Monoclinic Co4AsP3Se4 from first principles

Co4AsP3Se4 was derived from CoPS (Pmn21) by replacing 25% of the P by As in an ordered pattern, then replacing S by Se.

How was it computed?
Structure relaxed by r2SCAN in the program VASP. Relaxed separately: PBEsol (VASP) and the machine-learned potential PET-MAD-S 1.6.

Computing times, on virtual CPUs of a shared Intel Xeon server
Method | k-points | One run
r2SCAN (VASP) | 7×7×7 | not given
PBEsol (VASP) | 7×7×7 | not given
HSE06 (VASP) | 6×6×6 | not given
PET-MAD-S 1.6 | n/a | under 1 s on 1 CPU
PBEsol+DMFT (w2dynamics) | 6×6×6 | 14 min on 16 CPUs
One run is the wall time to compute the 12-atom cell from scratch, at fixed geometry with those k-points, plus any analysis of its bands, orbitals and charges, which differs between methods. HSE06 (VASP) takes its exact exchange from every second k-point along each axis. DMFT's k-points and times are for primitive cells, which can have fewer atoms, and one run covers its bands and all the iterations of its loop.

The properties listed below are for a state with no moment on Co. The formation energy's elemental references include orthorhombic P. The density of states is a broadened average over interpolated bands, and can be 20% or more from the value at the Fermi level itself.

What does the calculation predict?
Property | Method and value
Formation energy (eV/atom) | r2SCAN gives −0.443, PBEsol gives −0.514
Volume per atom (Å³) | r2SCAN gives 15.17, PBEsol gives 14.77, PET-MAD-S 1.6 gives 15.25
Bulk modulus (GPa) | PET-MAD-S 1.6 gives 129
Density of states within 0.4 eV of E_F (states/eV per atom) | r2SCAN gives 0.12, PBEsol gives 0.18

It has no band gap in r2SCAN, and the states at the Fermi level are mainly Co d. Dynamical mean-field theory (PBEsol+DMFT in w2dynamics; U = 7.3 eV and J = 0.88 eV on Co d; a static U of 2 eV on As p and 2 eV on P p and 3 eV on Se p) describes the paramagnet at 600 K. Such results depend on U and J, and some true Mott insulators stay metals. The paramagnet is a Fermi liquid. It has a mass enhancement of 1.2 and no large unscreened d moment.

What is known of its stability?
At 0 K, PET-MAD-S 1.6 finds no imaginary vibration at the zone centre.

Where are the atoms?
The crystal is monoclinic (Cm). Its primitive cell in POSCAR format:
Co4AsP3Se4
1.0
-3.4987 4.64 -0.0144
-3.4987 -4.64 0.0144
3.4987 -0.0177 5.6066
As P Se Co
1 3 4 4
Direct
0.2043 0.1651 0.3694
0.7053 0.6679 0.3732
0.6668 0.7061 0.8718
0.1657 0.205 0.8718
0.5435 0.0874 0.6309
0.0332 0.5851 0.6183
0.0879 0.5356 0.1209
0.5853 0.033 0.1209
0.114 0.8786 0.9926
0.6171 0.3882 0.0053
0.3903 0.6259 0.506
0.8801 0.1157 0.506